Relaxed structures: TeAsCl

One point defect at a time was put into a sheet of TeAsCl: Cl vacancy; Te vacancy; As-on-Te antisite. The perfect cell has 36 atoms. Its lattice was held, and the atoms relaxed.

A sheet of TeAsCl, relaxed in PBEsol:
36
Lattice="0 13.3757 0 -11.5837 -6.6878 0 0 0 16.3147" pbc="T T F"
Te -9.653 -5.573 6.561
Te -7.722 -2.229 6.561
Te -3.861 -2.229 6.561
Te -9.653 1.115 6.561
Te -5.792 1.115 6.561
Te -1.931 1.115 6.561
Te -7.722 4.459 6.561
Te -3.861 4.459 6.561
Te 0 4.459 6.561
Te -5.792 7.802 6.561
Te -1.931 7.802 6.561
Te 0 11.146 6.561
As -7.722 -4.459 8.179
As -9.653 -1.115 8.179
As -5.792 -1.115 8.179
As -1.931 -1.115 8.179
As -7.722 2.229 8.179
As -3.861 2.229 8.179
As 0 2.229 8.179
As -9.653 5.573 8.179
As -5.792 5.573 8.179
As -1.931 5.573 8.179
As -3.861 8.917 8.179
As 0 8.917 8.179
Cl -9.653 -3.344 9.686
Cl -5.792 -3.344 9.686
Cl -7.722 0 9.686
Cl -3.861 0 9.686
Cl 0 0 9.686
Cl -9.653 3.344 9.686
Cl -5.792 3.344 9.686
Cl -1.931 3.344 9.686
Cl -7.722 6.688 9.686
Cl -3.861 6.688 9.686
Cl 0 6.688 9.686
Cl -1.931 10.032 9.686

A neutral Cl vacancy in a sheet of TeAsCl, 36-atom cell, spin-polarized, relaxed in PBEsol:
35
Lattice="0 13.3757 0 -11.5837 -6.6878 0 0 0 16.3147" pbc="T T F"
Te -9.63 -5.56 6.462
Te -1.954 1.128 6.462
Te 0 11.12 6.462
Te -7.714 -2.217 6.592
Te -3.881 -2.241 6.607
Te -9.646 1.101 6.592
Te -5.807 1.115 6.592
Te -7.703 4.447 6.607
Te -3.869 4.471 6.592
Te 0 4.481 6.607
Te -5.777 7.803 6.592
Te -1.937 7.789 6.592
As -1.834 -1.059 8.077
As 0 2.118 8.077
As -9.749 5.629 8.077
As -7.736 -4.467 8.188
As -9.65 -1.123 8.219
As -5.786 -1.108 8.219
As -7.731 2.231 8.219
As -3.847 2.221 8.188
As -5.798 5.58 8.219
As -1.934 5.565 8.219
As -3.852 8.918 8.219
As 0 8.933 8.188
Cl -9.688 -3.405 9.659
Cl -5.848 -3.376 9.705
Cl -7.722 0 9.726
Cl -3.791 0 9.659
Cl -5.736 3.312 9.705
Cl -1.896 3.283 9.659
Cl -9.689 3.405 9.659
Cl -7.793 6.688 9.659
Cl -3.861 6.688 9.726
Cl 0 6.752 9.705
Cl -1.895 10.093 9.659

A neutral Te vacancy in a sheet of TeAsCl, 36-atom cell, relaxed in PBEsol:
35
Lattice="0 13.3757 0 -11.5837 -6.6878 0 0 0 16.3147" pbc="T T F"
Te -11.566 -2.247 6.518
Te -7.766 -2.247 6.517
Te -9.666 1.147 6.586
Te -5.823 1.144 6.586
Te -1.957 1.092 6.583
Te -3.889 4.437 6.553
Te -11.528 4.599 6.64
Te -7.806 4.599 6.641
Te -5.791 7.78 6.584
Te -1.925 7.833 6.589
Te -3.861 11.125 6.554
As -9.666 -1.139 8.112
As -5.898 -1.076 8.127
As -1.85 5.61 8.129
As -9.667 5.941 8.099
As -1.999 -1.123 8.187
As -3.913 2.193 8.152
As -11.522 2.326 8.232
As -7.814 2.326 8.234
As -5.75 5.565 8.187
As -3.837 8.88 8.154
As -11.547 -4.595 8.258
As -7.786 8.781 8.259
Cl -6.24 -3.532 9.638
Cl -1.508 3.157 9.637
Cl -9.664 -3.4 9.733
Cl -7.682 -0.054 9.665
Cl -3.951 -0.006 9.684
Cl -9.662 3.167 9.739
Cl -5.805 3.357 9.712
Cl -0.067 6.633 9.666
Cl -3.8 6.681 9.685
Cl -1.942 10.046 9.713
Cl -0.087 0.153 9.787
Cl -7.662 6.838 9.787

A neutral As-on-Te antisite in a sheet of TeAsCl, 36-atom cell, relaxed in PBEsol:
36
Lattice="0 13.3757 0 -11.5837 -6.6878 0 0 0 16.3147" pbc="T T F"
Te -3.858 -2.191 6.525
Te -9.658 1.073 6.547
Te -5.84 1.087 6.498
Te -3.874 4.497 6.525
Te -1.893 7.775 6.498
Te -11.545 -2.276 6.598
Te -7.771 -2.276 6.598
Te -1.863 1.123 6.585
Te -11.575 4.501 6.559
Te -7.742 4.501 6.559
Te -5.87 7.811 6.585
As -9.658 -5.564 6.733
As -5.781 -1.079 8.122
As -11.563 2.222 8.149
As -7.753 2.222 8.149
As -1.951 5.609 8.122
As -9.658 5.697 8.131
As -11.463 -4.534 8.16
As -7.853 -4.534 8.16
As -9.658 -1.128 8.233
As -1.916 -1.099 8.181
As -3.834 2.28 8.17
As -5.817 5.589 8.181
As -3.899 8.968 8.17
Cl -7.697 0.045 9.677
Cl -3.868 0.071 9.663
Cl -9.658 3.12 9.682
Cl -5.777 3.316 9.665
Cl -2.285 3.339 9.709
Cl -7.69 6.618 9.733
Cl -0.036 6.733 9.677
Cl -3.865 6.758 9.663
Cl -5.448 10.027 9.709
Cl -1.956 10.004 9.665
Cl -0.043 13.306 9.733
Cl -9.658 -3.294 9.761
